Relaxed structures from a DFT study of Nb on C's site in C (Fd-3m)

They can include metastable forms and reference structures, such as a clean host or a free molecule. Learned potentials proposed many of the starting structures, and made any amorphous part.

A periodic cell (C279Nb, charge -1, atomic moments summing to 1.5 μB), relaxed in r2SCAN:
280
Lattice="0 -7.1195 10.6792 -7.1195 -10.6792 0 10.6792 0 -7.1195" pbc="T T T"
Nb 4 -10.235 -6.673
C 9.294 -1.386 -6.704
C 4.889 -7.556 -5.789
C 6.676 -5.78 -5.785
C 8.451 -4.007 -5.784
C 8.446 -0.442 -5.789
C 2.908 -9.138 -5.579
C 5.782 -6.671 -4.896
C 7.564 -4.894 -4.894
C 5.781 -3.114 -4.894
C 9.346 -3.117 -4.895
C 7.562 -1.334 -4.896
C 2.174 -10.204 -4.844
C 3.973 -8.403 -4.846
C 3.117 -11.119 -3.997
C 1.291 -9.345 -3.961
C 4.888 -9.346 -3.999
C 6.67 -7.565 -4.008
C 3.114 -7.52 -3.962
C 4.893 -5.777 -4.001
C 6.675 -4.002 -4.005
C 4.893 -2.225 -4.003
C 8.457 -2.222 -4.007
C 6.671 -0.445 -4.001
C 2.226 -12.013 -3.113
C 0.422 -10.23 -3.091
C 4.003 -10.231 -3.113
C 5.78 -8.454 -3.115
C 2.213 -8.443 -3.096
C 0.444 -6.671 -3.112
C 7.561 -6.676 -3.118
C 3.998 -6.649 -3.093
C 2.224 -4.889 -3.109
C 5.784 -4.89 -3.115
C 4.004 -3.112 -3.112
C 7.566 -3.113 -3.117
C 5.785 -1.336 -3.114
C 3.114 -12.907 -2.222
C -2.221 -11.124 -2.227
C 1.33 -11.124 -2.219
C 4.895 -11.122 -2.225
C -0.457 -9.344 -2.21
C 3.109 -9.34 -2.221
C 1.33 -7.559 -2.214
C 4.888 -7.559 -2.225
C -0.443 -5.783 -2.224
C 3.115 -5.77 -2.21
C 6.672 -5.783 -2.228
C 1.336 -4.005 -2.225
C 4.895 -4.001 -2.222
C 8.455 -4.004 -2.228
C 3.114 -2.222 -2.221
C 6.677 -2.225 -2.225
C 2.224 -13.795 -1.336
C 0.446 -12.015 -1.332
C 4.005 -12.008 -1.341
C -1.339 -10.233 -1.327
C 2.222 -10.232 -1.332
C 5.783 -10.232 -1.336
C 0.44 -8.451 -1.327
C 4 -8.452 -1.334
C 7.559 -8.455 -1.341
C -3.098 -8.444 -1.342
C -1.33 -6.669 -1.334
C 2.223 -6.669 -1.327
C 5.777 -6.675 -1.342
C 0.447 -4.894 -1.333
C 4.004 -4.888 -1.327
C 7.565 -4.895 -1.339
C 2.225 -3.114 -1.33
C 5.789 -3.114 -1.335
C 4.008 -1.334 -1.332
C 4.893 -12.892 -0.458
C 6.66 -7.564 -0.459
C 8.451 -5.786 -0.452
C 3.114 -14.682 -0.449
C 1.335 -12.906 -0.443
C -3.996 -11.12 -0.44
C -0.445 -11.125 -0.442
C 3.112 -11.122 -0.447
C -2.223 -9.341 -0.442
C 1.332 -9.342 -0.442
C 4.889 -9.344 -0.447
C -0.445 -7.561 -0.44
C 3.112 -7.562 -0.442
C -3.963 -7.521 -0.443
C -2.213 -5.771 -0.444
C 1.335 -5.782 -0.44
C 4.894 -5.785 -0.445
C -0.443 -4.005 -0.446
C 3.12 -4.005 -0.439
C 6.678 -4.007 -0.446
C 1.333 -2.231 -0.439
C 4.902 -2.228 -0.443
C 0.448 -13.797 0.446
C 4.008 -13.772 0.421
C -1.331 -12.016 0.447
C 2.223 -12.012 0.444
C 5.783 -12.009 0.439
C -3.111 -10.234 0.448
C 0.444 -10.233 0.447
C 4.001 -10.234 0.443
C -1.334 -8.451 0.448
C 2.223 -8.454 0.447
C 5.777 -8.457 0.439
C -4.846 -8.404 0.416
C -3.093 -6.651 0.442
C 0.445 -6.673 0.449
C 4.004 -6.675 0.446
C 7.543 -6.681 0.42
C -1.329 -4.889 0.445
C 2.227 -4.896 0.45
C 5.791 -4.903 0.445
C 9.346 -4.897 0.442
C 0.448 -3.117 0.447
C 4.03 -3.136 0.452
C 2.276 -1.384 0.477
C 1.338 -14.688 1.336
C -3.96 -12.946 1.336
C -0.442 -12.906 1.336
C 3.113 -12.9 1.329
C -2.219 -11.126 1.339
C 1.333 -11.122 1.334
C 4.89 -11.124 1.332
C -3.997 -9.347 1.332
C -0.444 -9.343 1.337
C 3.113 -9.344 1.334
C 6.663 -9.349 1.329
C -2.221 -7.559 1.336
C 1.335 -7.564 1.337
C 4.892 -7.566 1.333
C 8.411 -7.565 1.29
C -0.443 -5.783 1.338
C 3.116 -5.787 1.337
C 6.674 -5.791 1.33
C 10.238 -5.79 1.326
C 1.339 -4.009 1.34
C 4.909 -4.019 1.334
C -0.441 -2.232 1.332
C -5.579 -11.328 1.54
C 4.034 -15.525 2.174
C -1.329 -13.8 2.225
C 2.225 -13.793 2.224
C -3.096 -12.023 2.235
C 0.446 -12.012 2.224
C 4.001 -12.013 2.222
C -1.332 -10.233 2.227
C 2.224 -10.233 2.224
C 5.777 -10.239 2.222
C -3.113 -8.454 2.224
C 0.446 -8.454 2.226
C 4.003 -8.456 2.224
C 7.545 -8.466 2.214
C -1.333 -6.674 2.227
C 2.226 -6.676 2.226
C 5.783 -6.679 2.223
C 9.294 -6.706 2.173
C 0.447 -4.897 2.228
C 4.011 -4.902 2.227
C 7.565 -4.899 2.224
C 2.236 -3.134 2.236
C -6.645 -12.064 2.275
C -4.845 -10.262 2.274
C 1.328 -16.47 3.117
C -0.446 -14.683 3.114
C 3.117 -14.677 3.118
C -2.216 -12.908 3.118
C 1.331 -12.899 3.113
C 4.891 -12.903 3.112
C -0.444 -11.122 3.115
C 3.113 -11.123 3.113
C 6.66 -11.136 3.114
C 8.41 -9.388 3.116
C -2.22 -9.343 3.119
C 1.335 -9.344 3.114
C 4.891 -9.347 3.113
C -0.443 -7.563 3.116
C 3.115 -7.566 3.115
C 6.67 -7.57 3.111
C -2.227 -5.786 3.115
C 1.336 -5.787 3.117
C 4.897 -5.789 3.114
C -0.444 -4.01 3.12
C 3.12 -4.016 3.12
C -5.785 -12.947 3.158
C -3.963 -11.122 3.157
C -1.334 -15.575 4.003
C 2.175 -15.524 4.033
C -3.111 -13.797 4.006
C 0.424 -13.773 4.006
C 4.001 -13.79 4.004
C -4.885 -12.022 4.022
C -1.336 -12.009 4.008
C 2.223 -12.012 4.003
C 5.777 -12.019 4.003
C 7.54 -10.258 4
C -3.094 -10.236 4.026
C 0.446 -10.233 4.004
C 4.003 -10.235 4.003
C -1.333 -8.454 4.004
C 2.226 -8.455 4.004
C 5.782 -8.458 4.003
C 0.446 -6.676 4.006
C 4.006 -6.678 4.004
C 7.562 -6.677 4.002
C -1.335 -4.898 4.004
C 2.228 -4.903 4.009
C 0.449 -3.139 4.028
C -0.445 -16.463 4.893
C -2.223 -14.685 4.893
C 1.292 -14.642 4.893
C -4 -12.907 4.901
C -0.456 -12.895 4.891
C 3.11 -12.898 4.897
C -2.216 -11.121 4.905
C 1.335 -11.123 4.893
C 4.891 -11.124 4.895
C -4.005 -9.343 4.895
C -0.443 -9.344 4.893
C 3.115 -9.345 4.893
C 6.668 -9.349 4.894
C -2.227 -7.565 4.891
C 1.336 -7.566 4.894
C 4.896 -7.567 4.893
C -0.445 -5.787 4.895
C 3.118 -5.789 4.895
C 1.335 -4.019 4.907
C -3.109 -15.575 5.779
C 0.428 -15.564 5.793
C -4.892 -13.795 5.784
C -1.339 -13.791 5.785
C 2.215 -13.775 5.793
C -3.112 -12.015 5.789
C 0.441 -12.015 5.779
C 4.002 -12.01 5.786
C -1.33 -10.238 5.785
C 2.226 -10.233 5.783
C 0.446 -8.456 5.782
C 4.005 -8.456 5.782
C -1.337 -6.677 5.781
C 2.228 -6.678 5.783
C 5.79 -6.675 5.778
C 0.447 -4.903 5.789
C -2.212 -16.465 6.662
C -4 -14.683 6.667
C -0.451 -14.679 6.678
C -2.226 -12.905 6.675
C 1.332 -12.895 6.678
C -4.006 -11.122 6.673
C -0.442 -11.135 6.665
C 3.114 -11.121 6.677
C -2.229 -9.347 6.665
C 1.336 -9.348 6.67
C -0.447 -7.568 6.669
C 3.12 -7.566 6.67
C 1.338 -5.788 6.673
C -3.091 -17.351 7.542
C -4.885 -15.567 7.547
C 0.443 -10.255 7.544
C -1.344 -8.464 7.545
C -1.335 -15.571 7.566
C -3.114 -13.793 7.564
C -1.335 -12.019 7.561
C -3.118 -10.235 7.561
C 2.225 -8.454 7.563
C 0.445 -6.678 7.561
C -3.961 -16.466 8.413
C -5.787 -14.642 8.411
C -4.004 -12.897 8.449
C -2.228 -11.13 8.45
C -0.443 -9.386 8.412
C 1.332 -7.562 8.448
C -2.218 -14.679 8.453
C -4.844 -17.325 9.295
C -4.888 -13.777 9.334
C -3.116 -12.014 9.341
C -1.343 -10.251 9.335
C 0.417 -8.504 9.295
C -5.58 -16.26 10.03
C -0.651 -7.771 10.028

A periodic cell (C279Nb, atomic moments summing to 0.8 μB), relaxed in r2SCAN:
280
Lattice="0 -7.1195 10.6792 -7.1195 -10.6792 0 10.6792 0 -7.1195" pbc="T T T"
Nb 3.997 -10.236 -6.673
C 9.281 -1.39 -6.701
C 4.893 -7.553 -5.79
C 6.677 -5.78 -5.785
C 8.45 -4.009 -5.785
C 8.43 -0.445 -5.787
C 2.9 -9.146 -5.588
C 3.982 -8.412 -4.853
C 5.785 -6.671 -4.894
C 7.564 -4.895 -4.892
C 5.78 -3.117 -4.894
C 9.343 -3.117 -4.894
C 7.556 -1.338 -4.894
C 2.161 -10.208 -4.842
C 3.114 -11.116 -3.995
C 1.284 -9.341 -3.961
C 4.893 -9.348 -3.995
C 6.675 -7.564 -4.005
C 3.11 -7.525 -3.969
C 4.893 -5.779 -4.002
C 6.674 -4.003 -4.004
C 4.892 -2.227 -4.003
C 8.454 -2.224 -4.006
C 6.667 -0.446 -4.001
C 2.222 -12.013 -3.112
C 0.418 -10.231 -3.09
C 4.003 -10.232 -3.109
C 5.783 -8.452 -3.114
C 2.213 -8.446 -3.096
C 0.443 -6.669 -3.113
C 3.998 -6.653 -3.097
C 7.564 -6.675 -3.115
C 2.224 -4.891 -3.11
C 5.785 -4.892 -3.115
C 4.004 -3.115 -3.113
C 7.565 -3.114 -3.116
C 5.785 -1.338 -3.114
C 3.114 -12.906 -2.222
C -2.217 -11.124 -2.228
C 1.328 -11.123 -2.219
C 4.896 -11.123 -2.223
C -0.457 -9.342 -2.211
C 3.109 -9.34 -2.218
C 1.329 -7.558 -2.216
C 4.888 -7.559 -2.225
C -0.443 -5.781 -2.224
C 3.114 -5.773 -2.213
C 6.672 -5.785 -2.227
C 1.336 -4.005 -2.225
C 4.895 -4.004 -2.223
C 8.454 -4.005 -2.227
C 3.117 -2.224 -2.222
C 6.677 -2.226 -2.225
C 2.223 -13.795 -1.335
C 0.444 -12.016 -1.332
C 4.004 -12.01 -1.339
C -1.336 -10.232 -1.328
C 2.221 -10.233 -1.332
C 5.783 -10.232 -1.335
C 4.001 -8.452 -1.334
C 7.559 -8.455 -1.339
C -3.092 -8.444 -1.341
C 0.441 -8.45 -1.328
C -1.328 -6.668 -1.335
C 2.223 -6.669 -1.329
C 5.777 -6.676 -1.341
C 0.448 -4.894 -1.334
C 4.004 -4.891 -1.329
C 7.564 -4.895 -1.338
C 2.228 -3.116 -1.332
C 5.789 -3.117 -1.336
C 4.016 -1.337 -1.336
C 4.895 -12.895 -0.455
C 6.659 -7.565 -0.46
C 8.449 -5.787 -0.452
C 3.115 -14.683 -0.449
C 1.334 -12.906 -0.444
C -3.977 -11.124 -0.443
C -0.444 -11.124 -0.443
C 3.111 -11.124 -0.446
C -2.217 -9.34 -0.441
C 1.332 -9.342 -0.443
C 4.888 -9.345 -0.447
C -0.443 -7.559 -0.441
C 3.112 -7.562 -0.444
C -3.956 -7.519 -0.444
C -2.211 -5.77 -0.445
C 1.336 -5.782 -0.441
C 4.893 -5.785 -0.446
C -0.442 -4.006 -0.446
C 3.121 -4.006 -0.44
C 6.676 -4.008 -0.446
C 1.338 -2.234 -0.438
C 4.905 -2.231 -0.444
C 0.446 -13.797 0.445
C 4.006 -13.777 0.426
C -1.328 -12.016 0.446
C 2.222 -12.013 0.444
C 5.784 -12.01 0.44
C -3.098 -10.232 0.449
C 0.445 -10.232 0.446
C 3.999 -10.235 0.442
C 2.223 -8.453 0.446
C 5.775 -8.457 0.438
C -4.832 -8.402 0.423
C -1.329 -8.449 0.448
C 0.447 -6.671 0.449
C 4.003 -6.675 0.444
C 7.539 -6.682 0.419
C -3.088 -6.649 0.444
C -1.328 -4.889 0.446
C 2.228 -4.896 0.447
C 5.788 -4.903 0.444
C 9.342 -4.897 0.442
C 0.449 -3.119 0.446
C 4.032 -3.138 0.45
C 2.29 -1.385 0.469
C 1.334 -14.687 1.335
C -3.953 -12.946 1.337
C -0.442 -12.906 1.336
C 3.112 -12.901 1.331
C -2.212 -11.126 1.34
C 1.333 -11.123 1.334
C 4.888 -11.125 1.331
C 6.66 -9.351 1.327
C -3.98 -9.342 1.338
C -0.442 -9.341 1.337
C 3.112 -9.344 1.334
C -2.215 -7.556 1.337
C 1.336 -7.563 1.337
C 4.89 -7.567 1.332
C 8.405 -7.569 1.29
C -0.442 -5.782 1.338
C 3.116 -5.786 1.336
C 6.669 -5.791 1.327
C 10.234 -5.793 1.324
C 1.34 -4.01 1.34
C 4.908 -4.018 1.334
C -0.445 -2.235 1.328
C -5.568 -11.313 1.524
C 4.026 -15.538 2.188
C -1.331 -13.799 2.225
C 2.222 -13.792 2.224
C -3.091 -12.022 2.235
C 0.445 -12.012 2.224
C 4.001 -12.014 2.222
C -1.328 -10.232 2.228
C 2.223 -10.234 2.223
C 5.775 -10.241 2.221
C -3.104 -8.45 2.228
C 0.448 -8.453 2.226
C 4.002 -8.456 2.223
C 7.538 -8.467 2.213
C -1.33 -6.672 2.229
C 2.226 -6.675 2.226
C 5.779 -6.678 2.221
C 9.282 -6.703 2.17
C 0.448 -4.896 2.229
C 4.009 -4.901 2.225
C 7.557 -4.897 2.221
C 2.237 -3.131 2.232
C -6.653 -12.051 2.262
C -4.833 -10.255 2.276
C 1.312 -16.467 3.114
C -0.45 -14.682 3.113
C 3.111 -14.676 3.121
C -5.782 -12.938 3.15
C -2.214 -12.906 3.119
C 1.329 -12.899 3.115
C 4.89 -12.903 3.112
C -0.444 -11.122 3.117
C 3.112 -11.124 3.112
C 6.658 -11.138 3.113
C 8.403 -9.39 3.112
C -2.215 -9.342 3.121
C 1.335 -9.344 3.115
C 4.889 -9.348 3.112
C -0.441 -7.563 3.117
C 3.114 -7.566 3.114
C 6.661 -7.57 3.11
C -2.225 -5.785 3.116
C 1.337 -5.786 3.117
C 4.893 -5.788 3.114
C -0.444 -4.009 3.118
C 3.12 -4.013 3.119
C -3.955 -11.122 3.158
C -1.339 -15.573 4.002
C 2.161 -15.522 4.03
C -3.111 -13.795 4.005
C 0.418 -13.771 4.006
C 4.001 -13.789 4.004
C -4.884 -12.018 4.019
C -1.336 -12.009 4.01
C 2.222 -12.011 4.003
C 5.777 -12.02 4.003
C 7.536 -10.26 4.001
C -3.091 -10.234 4.028
C 0.447 -10.234 4.005
C 4.002 -10.237 4.003
C -1.33 -8.453 4.006
C 2.226 -8.456 4.004
C 5.777 -8.46 4.003
C 0.448 -6.675 4.006
C 4.005 -6.678 4.003
C 7.549 -6.677 4.001
C -1.335 -4.896 4.005
C 2.228 -4.9 4.008
C 0.448 -3.133 4.023
C -0.454 -16.462 4.892
C -2.225 -14.683 4.893
C 1.285 -14.639 4.895
C -4 -12.906 4.9
C -0.457 -12.893 4.893
C 3.11 -12.897 4.897
C -2.215 -11.12 4.905
C 1.334 -11.123 4.894
C 4.891 -11.125 4.894
C 6.664 -9.351 4.894
C -4.004 -9.343 4.896
C -0.442 -9.345 4.895
C 3.115 -9.346 4.893
C -2.226 -7.565 4.893
C 1.337 -7.566 4.894
C 4.893 -7.567 4.893
C -0.444 -5.786 4.895
C 3.118 -5.788 4.894
C 1.337 -4.015 4.904
C -3.11 -15.574 5.78
C 0.42 -15.563 5.792
C -4.891 -13.794 5.784
C -1.341 -13.789 5.785
C 2.213 -13.774 5.791
C -3.111 -12.013 5.788
C 0.44 -12.014 5.781
C 4.003 -12.011 5.786
C -1.33 -10.238 5.787
C 2.226 -10.235 5.783
C 0.448 -8.456 5.782
C 4.005 -8.458 5.783
C -1.336 -6.676 5.781
C 2.228 -6.677 5.782
C 5.786 -6.675 5.779
C 0.447 -4.9 5.788
C -2.212 -16.463 6.662
C -3.999 -14.682 6.668
C -0.455 -14.676 6.678
C -2.227 -12.904 6.676
C 1.33 -12.894 6.678
C -4.006 -11.123 6.672
C -0.442 -11.132 6.668
C 3.114 -11.123 6.677
C -2.229 -9.348 6.666
C 1.336 -9.348 6.671
C -0.446 -7.568 6.668
C 3.121 -7.565 6.67
C 1.339 -5.787 6.671
C -3.088 -17.352 7.541
C -4.883 -15.57 7.549
C 0.444 -10.253 7.548
C -1.344 -8.463 7.546
C -1.335 -15.569 7.566
C -3.114 -13.792 7.564
C -1.335 -12.017 7.561
C -3.119 -10.236 7.56
C 2.228 -8.456 7.562
C 0.447 -6.677 7.559
C -3.955 -16.464 8.413
C -5.783 -14.651 8.419
C -4.004 -12.898 8.449
C -2.229 -11.13 8.449
C -0.446 -9.381 8.418
C 1.337 -7.561 8.445
C -2.216 -14.677 8.453
C -4.831 -17.331 9.295
C -4.887 -13.779 9.338
C -3.116 -12.014 9.341
C -1.343 -10.252 9.337
C 0.424 -8.496 9.304
C -5.57 -16.275 10.047
C -0.66 -7.763 10.037

A periodic cell (C127Nb, charge +1), relaxed in HSE06:
128
Lattice="7.1195 -7.1195 0 7.1195 0 7.1195 0 -7.1195 7.1195" pbc="T T T"
C 3.114 -2.221 1.325
C 4.865 -3.974 1.354
C 1.374 -0.473 1.358
C 6.51 -5.62 1.63
C 7.558 -8.452 2.22
C 3.99 -4.893 2.236
C 2.22 -3.109 2.218
C 5.733 -6.671 2.302
C 6.672 -7.568 3.132
C 8.461 -5.782 3.131
C 3.112 -3.998 3.109
C 1.329 -2.221 3.108
C 4.889 -2.221 3.109
C 3.113 -0.438 3.109
C 4.862 -5.791 3.155
C 6.679 -3.972 3.153
C 7.569 -10.226 3.994
C 5.788 -8.462 4.013
C 9.339 -8.45 3.996
C 4.008 -6.678 4.008
C 7.566 -6.676 4.013
C 2.238 -4.894 3.99
C 5.781 -4.893 4.021
C 4.004 -3.114 4.002
C 6.683 -9.348 4.898
C 4.903 -7.57 4.899
C 8.457 -7.566 4.896
C 3.157 -5.79 4.861
C 6.678 -5.787 4.901
C 10.239 -5.791 4.898
C 1.359 -3.978 4.865
C 4.899 -4.009 4.896
C 8.461 -4.012 4.899
C 6.679 -2.266 4.859
C 3.112 -2.222 4.885
C 4.865 -0.467 4.862
C 7.613 -11.967 5.736
C 2.305 -6.67 5.735
C 5.789 -10.237 5.787
C 9.358 -10.222 5.781
C 4.017 -8.463 5.786
C 7.568 -8.456 5.787
C 11.109 -8.468 5.78
C 5.79 -6.679 5.788
C 9.344 -6.678 5.787
C 4.023 -4.893 5.78
C 7.568 -4.901 5.788
C 5.781 -3.133 5.78
C 1.63 -5.633 6.521
C 6.509 -0.744 6.507
C 6.692 -11.105 6.688
C 4.902 -9.348 6.679
C 8.463 -9.341 6.674
C 3.138 -7.569 6.668
C 6.68 -7.567 6.676
C 10.231 -7.572 6.674
C 4.906 -5.787 6.674
C 8.458 -5.789 6.676
C 11.993 -5.801 6.688
C 3.157 -3.974 6.677
C 6.678 -4.014 6.674
C 10.239 -4.011 6.679
C 4.861 -2.267 6.678
C 8.461 -2.244 6.669
Nb 7.253 -13.49 7.263
C 5.735 -11.965 7.61
C 9.423 -11.967 7.559
C 3.996 -10.226 7.568
C 7.574 -10.225 7.572
C 11.128 -10.24 7.566
C 2.226 -8.453 7.556
C 5.79 -8.456 7.566
C 9.346 -8.458 7.568
C 12.852 -8.534 7.559
C 4.017 -6.676 7.564
C 7.568 -6.679 7.566
C 11.113 -6.685 7.572
C 5.79 -4.9 7.566
C 9.344 -4.899 7.566
C 7.566 -3.126 7.563
C 8.462 -11.118 8.456
C 6.678 -9.341 8.459
C 10.239 -9.349 8.456
C 4.901 -7.566 8.453
C 8.459 -7.568 8.455
C 12.007 -7.569 8.457
C 3.138 -5.781 8.457
C 6.68 -5.789 8.455
C 10.231 -5.787 8.46
C 4.903 -4.011 8.458
C 8.457 -4.008 8.453
C 6.672 -2.244 8.456
C 9.345 -13.788 9.34
C 11.136 -12.018 9.35
C 9.351 -10.236 9.35
C 12.907 -10.245 9.349
C 7.569 -8.458 9.345
C 11.124 -8.462 9.35
C 4 -8.45 9.337
C 5.79 -6.679 9.343
C 9.346 -6.68 9.345
C 7.568 -4.899 9.343
C 7.564 -11.966 9.418
C 5.782 -10.221 9.355
C 10.243 -11.13 10.239
C 12.021 -9.351 10.239
C 8.46 -9.348 10.236
C 6.678 -7.572 10.228
C 10.239 -7.569 10.236
C 4.902 -5.791 10.235
C 8.463 -5.787 10.229
C 6.683 -4.01 10.235
C 11.116 -13.8 11.114
C 9.351 -12.018 11.133
C 12.908 -12.019 11.125
C 7.568 -10.24 11.127
C 11.13 -10.241 11.128
C 5.782 -8.468 11.108
C 9.351 -8.462 11.123
C 7.575 -6.685 11.113
C 12.023 -11.132 12.02
C 10.243 -9.352 12.018
C 8.462 -7.568 12.006
C 6.692 -5.8 11.992
C 12.854 -13.842 12.853
C 11.126 -12.019 12.906
C 9.351 -10.245 12.906
C 7.564 -8.531 12.853

A periodic cell (C127Nb, net moment 1 μB), relaxed in HSE06:
128
Lattice="7.1195 -7.1195 0 7.1195 0 7.1195 0 -7.1195 7.1195" pbc="T T T"
C 4.857 -3.971 1.332
C 3.147 -2.249 1.327
C 6.46 -5.566 1.549
C 1.55 -0.596 1.482
C 7.586 -8.473 2.24
C 3.986 -4.888 2.229
C 2.226 -3.119 2.222
C 5.726 -6.645 2.274
C 6.678 -7.552 3.115
C 4.858 -5.786 3.146
C 8.458 -5.788 3.117
C 3.109 -4.003 3.114
C 6.679 -3.977 3.141
C 1.333 -2.239 3.127
C 4.897 -2.223 3.111
C 3.146 -0.439 3.136
C 7.567 -10.235 4.002
C 5.788 -8.453 4.001
C 9.346 -8.454 4.006
C 4.002 -6.673 4.005
C 7.566 -6.672 4.004
C 2.227 -4.895 3.999
C 5.779 -4.891 4.013
C 4.003 -3.115 4.002
C 6.679 -9.345 4.892
C 4.902 -7.565 4.89
C 8.456 -7.565 4.893
C 3.146 -5.791 4.869
C 6.677 -5.783 4.894
C 10.234 -5.785 4.892
C 1.334 -3.991 4.878
C 4.897 -4.007 4.894
C 8.457 -4.005 4.892
C 6.679 -2.254 4.864
C 3.109 -2.227 4.891
C 4.858 -0.444 4.859
C 2.282 -6.661 5.745
C 7.586 -11.996 5.764
C 5.788 -10.236 5.784
C 9.346 -10.23 5.782
C 4.017 -8.457 5.78
C 7.565 -8.454 5.782
C 11.105 -8.461 5.776
C 5.79 -6.675 5.782
C 9.341 -6.674 5.782
C 4.017 -4.893 5.78
C 7.565 -4.895 5.782
C 5.779 -3.126 5.778
C 1.55 -5.634 6.523
C 6.46 -0.664 6.456
C 6.678 -11.121 6.684
C 4.902 -9.346 6.672
C 8.456 -9.344 6.672
C 3.143 -7.568 6.669
C 6.679 -7.565 6.672
C 10.226 -7.567 6.67
C 4.906 -5.784 6.672
C 8.454 -5.784 6.671
C 11.997 -5.79 6.677
C 3.147 -3.981 6.678
C 6.677 -4.007 6.67
C 10.234 -4.004 6.673
C 4.857 -2.26 6.673
C 8.458 -2.23 6.675
C 9.402 -11.976 7.549
C 12.845 -8.508 7.532
Nb 7.468 -13.794 7.562
C 5.725 -11.962 7.592
C 4.002 -10.232 7.565
C 7.566 -10.232 7.565
C 11.122 -10.237 7.56
C 2.283 -8.493 7.576
C 5.79 -8.455 7.562
C 9.341 -8.455 7.563
C 4.021 -6.675 7.562
C 7.566 -6.675 7.562
C 11.109 -6.675 7.562
C 5.79 -4.895 7.563
C 9.341 -4.894 7.561
C 7.566 -3.118 7.559
C 8.458 -11.119 8.449
C 11.997 -7.56 8.447
C 6.678 -2.229 8.44
C 6.677 -9.342 8.454
C 10.234 -9.345 8.452
C 4.906 -7.565 8.453
C 8.454 -7.565 8.453
C 3.143 -5.782 8.455
C 6.679 -5.785 8.453
C 10.226 -5.783 8.454
C 4.902 -4.003 8.452
C 8.456 -4.006 8.452
C 11.137 -12.012 9.345
C 5.779 -10.224 9.346
C 9.345 -10.233 9.343
C 12.908 -10.233 9.341
C 4.017 -8.457 9.344
C 7.565 -8.455 9.342
C 11.12 -8.455 9.342
C 5.79 -6.675 9.342
C 9.341 -6.676 9.343
C 7.565 -4.895 9.342
C 9.402 -13.808 9.379
C 7.549 -11.973 9.383
C 10.239 -11.125 10.232
C 8.457 -9.345 10.232
C 12.019 -9.343 10.23
C 6.677 -7.567 10.23
C 10.234 -7.564 10.233
C 4.902 -5.785 10.234
C 8.455 -5.785 10.231
C 6.679 -4.005 10.232
C 11.122 -13.797 11.119
C 9.345 -12.014 11.123
C 12.908 -12.016 11.124
C 7.562 -10.235 11.122
C 11.127 -10.235 11.122
C 5.779 -8.459 11.111
C 9.345 -8.455 11.121
C 7.566 -6.678 11.12
C 12.019 -11.126 12.014
C 10.239 -9.344 12.012
C 8.458 -7.561 12.007
C 6.678 -5.797 12.009
C 12.845 -13.825 12.85
C 11.12 -12.014 12.902
C 9.345 -10.236 12.901
C 7.549 -8.496 12.861

A periodic cell (C127Nb, charge -1, net moment 2 μB), relaxed in HSE06:
128
Lattice="7.1195 -7.1195 0 7.1195 0 7.1195 0 -7.1195 7.1195" pbc="T T T"
C 4.867 -3.975 1.326
C 3.144 -2.252 1.327
C 6.473 -5.58 1.537
C 1.534 -0.639 1.527
C 3.995 -4.891 2.227
C 2.228 -3.124 2.227
C 7.595 -8.499 2.267
C 5.74 -6.648 2.267
C 6.681 -7.561 3.119
C 4.867 -5.792 3.142
C 8.452 -5.79 3.117
C 3.114 -4.007 3.111
C 6.682 -3.976 3.141
C 1.329 -2.253 3.141
C 4.898 -2.223 3.11
C 3.144 -0.439 3.14
C 7.568 -10.235 4.002
C 5.786 -8.453 4.004
C 9.347 -8.458 4.011
C 4.004 -6.671 4.003
C 7.564 -6.675 4.006
C 2.228 -4.891 3.993
C 5.78 -4.892 4.012
C 4.005 -3.115 4.002
C 6.676 -9.344 4.893
C 4.897 -7.564 4.893
C 8.457 -7.565 4.895
C 3.144 -5.791 4.865
C 6.675 -5.784 4.895
C 10.235 -5.786 4.893
C 1.329 -3.977 4.864
C 4.898 -4.007 4.894
C 8.455 -4.005 4.893
C 6.682 -2.254 4.863
C 3.114 -2.223 4.894
C 4.867 -0.439 4.862
C 7.595 -11.97 5.738
C 2.267 -6.647 5.74
C 5.786 -10.233 5.784
C 9.348 -10.225 5.778
C 4.006 -8.453 5.784
C 7.564 -8.454 5.784
C 11.114 -8.458 5.778
C 5.785 -6.675 5.784
C 9.343 -6.675 5.784
C 4.014 -4.891 5.779
C 7.564 -4.896 5.783
C 5.78 -3.125 5.779
C 1.534 -5.591 6.478
C 6.473 -0.65 6.468
C 6.681 -11.118 6.676
C 4.896 -9.344 6.673
C 8.457 -9.342 6.672
C 3.122 -7.561 6.676
C 6.676 -7.565 6.673
C 10.233 -7.566 6.671
C 4.899 -5.784 6.672
C 8.456 -5.785 6.672
C 12.01 -5.79 6.677
C 3.144 -3.978 6.678
C 6.675 -4.008 6.671
C 10.235 -4.005 6.673
C 4.867 -2.255 6.678
C 8.452 -2.23 6.677
C 9.386 -11.973 7.535
C 12.86 -8.499 7.536
Nb 7.542 -13.794 7.562
C 5.741 -11.97 7.588
C 4.004 -10.234 7.567
C 7.564 -10.231 7.562
C 11.123 -10.235 7.558
C 2.267 -8.496 7.589
C 5.785 -8.454 7.562
C 9.343 -8.454 7.562
C 4.008 -6.675 7.562
C 7.564 -6.675 7.562
C 11.12 -6.675 7.562
C 5.785 -4.896 7.562
C 9.343 -4.896 7.562
C 7.564 -3.119 7.562
C 8.453 -11.12 8.447
C 12.01 -7.56 8.447
C 3.122 -5.789 8.448
C 6.681 -2.231 8.448
C 6.675 -9.342 8.453
C 10.235 -9.344 8.451
C 4.899 -7.565 8.453
C 8.456 -7.565 8.452
C 6.676 -5.785 8.452
C 10.233 -5.784 8.453
C 4.896 -4.006 8.451
C 8.457 -4.008 8.453
C 11.126 -12.016 9.341
C 5.78 -10.225 9.346
C 9.342 -10.233 9.341
C 12.905 -10.236 9.34
C 4.014 -8.458 9.346
C 7.564 -8.454 9.341
C 11.122 -8.453 9.341
C 5.786 -6.675 9.341
C 9.343 -6.675 9.341
C 7.564 -4.896 9.341
C 9.387 -13.822 9.384
C 7.541 -11.973 9.384
C 10.234 -11.126 10.231
C 8.455 -9.344 10.232
C 12.017 -9.343 10.23
C 6.676 -7.565 10.229
C 10.235 -7.564 10.232
C 4.896 -5.785 10.231
C 8.457 -5.784 10.229
C 6.676 -4.005 10.232
C 11.123 -13.798 11.122
C 9.342 -12.016 11.123
C 12.905 -12.016 11.12
C 7.56 -10.235 11.122
C 11.124 -10.235 11.122
C 5.78 -8.458 11.112
C 9.342 -8.453 11.121
C 7.564 -6.675 11.118
C 12.017 -11.126 12.013
C 10.234 -9.343 12.013
C 8.453 -7.56 12.007
C 6.681 -5.789 12.006
C 12.86 -13.821 12.857
C 11.122 -12.016 12.903
C 9.342 -10.236 12.903
C 7.541 -8.496 12.86
